Relaxed structures: Co5Ni3Cu2

In Co5Ni3Cu2, every Cu atom was replaced by Mn, Ag or Pt. Each began in the structure of Co5Ni3Cu2, and the atoms and the lattice relaxed within its symmetry.

Co5Ni3Ag2 (Amm2), held on the lattice of Co5Ni3Cu2, spin-polarized, relaxed in PBEsol:
{"group": "Amm2", "cell": {"a": 4.01, "b": 2.46, "c": 21.452}, "sites": [["Ag", "2b", 0.5, 0, 0.6652], ["Ag", "2b", 0.5, 0, 0.8692], ["Co", "2a", 0, 0, 0.1281], ["Co", "2a", 0, 0, 0.7343], ["Co", "2a", 0, 0, 0.9382], ["Co", "2b", 0.5, 0, 0.2668], ["Co", "2b", 0.5, 0, 0.4718], ["Ni", "2a", 0, 0, 0.33], ["Ni", "2a", 0, 0, 0.5337], ["Ni", "2b", 0.5, 0, 0.0626]]}
